Computed properties of V2Sn3S10 (C2/m)

The starting structure is that of SnS2 (P-3m1), with 2/5 of the Sn replaced by V in one ordered arrangement.

Method
r2SCAN+D3(BJ): meta-GGA DFT (our DFT code), gave the structure
HSE03: hybrid DFT (our DFT code), at the r2SCAN+D3(BJ) geometry
rVV10: plane-wave DFT (our DFT code), relaxed for itself

Computing times, on virtual CPUs of a shared AMD EPYC server
Method | k-points | One run
r2SCAN+D3(BJ) (our DFT code) | 8×4×8 | 3.8 min on 2 CPUs
r2SCAN+D3(BJ) (VASP) | 8×4×8 | not given
rVV10 (our DFT code) | 8×4×8 | 1.9 min on 2 CPUs
r2SCAN (our DFT code) | 8×4×8 | 2.2 min on 2 CPUs
HSE06+D3(BJ) (our DFT code) | 8×4×8 | 2.3 min on 16 CPUs
HSE03 (our DFT code) | 8×4×8 | 4.3 min on 16 CPUs
PBEsol+DMFT (w2dynamics) | 10×4×10 | not given
One run is the wall time to compute the 15-atom cell from scratch, at fixed geometry with those k-points, plus any analysis of its bands, orbitals and charges, which differs between methods. DMFT's k-points and times are for primitive cells, which can have fewer atoms, and one run covers its bands and all the iterations of its loop.

r2SCAN+D3(BJ) tends to overstate a metal's moments. The formation energy's elemental references include the S8 molecule. HSE03 tends to make a metal's bands too wide and its moments too large, so a GGA is often nearer to measurement. HSE03 is the screened hybrid HSE with about the range that was first printed for it, which is shorter than HSE06's. The spins were started parallel, and another order may lie lower.

Structure
The crystal is monoclinic (C2/m). Its primitive cell in POSCAR format:
V2Sn3S10
1.0
0 3.5191 0
-1.9805 0 8.3596
10.7185 -1.7595 -0.2342
S V Sn
10 2 3
Direct
0.6893 0.8538 0.3785
0.3107 0.1462 0.6215
0.0877 0.0767 0.1754
0.7186 0.321 0.4372
0.4856 0.2894 0.9711
0.1264 0.5094 0.2529
0.8736 0.4906 0.7471
0.5144 0.7106 0.0289
0.2814 0.679 0.5628
0.9123 0.9233 0.8246
0.7059 0.5758 0.4119
0.2941 0.4242 0.5881
0.1027 0.7869 0.2054
0.5 0 0
0.8973 0.2131 0.7946

Properties
Formation energy (eV/atom): r2SCAN+D3(BJ) gives −0.755, rVV10 gives −0.644
Spin moment per atom (μB): r2SCAN+D3(BJ) gives 0.13, HSE03 gives 0.13, rVV10 gives 0.13
Volume per atom (Å³): r2SCAN+D3(BJ) gives 20.91, rVV10 gives 21.46
Bulk modulus (GPa): rVV10 gives 39

It has no band gap in r2SCAN+D3(BJ), and the states at the Fermi level are mainly S p and V d. It has none in HSE03 either. Dynamical mean-field theory (PBEsol+DMFT in w2dynamics; U = 4.9 eV and J = 0.64 eV on V d; a static U of 3 eV on S p) describes the paramagnet at 600 K. Such results depend on U and J, and some true Mott insulators stay metals. The paramagnet is a metal whose quasiparticles are damped, so its mass enhancement is rough. It has a mass enhancement of 1.7 and unscreened d moments of up to 0.8 μB.

Stability
At 0 K, rVV10 finds it unstable, with imaginary vibration at the zone centre (down to 93i cm⁻¹).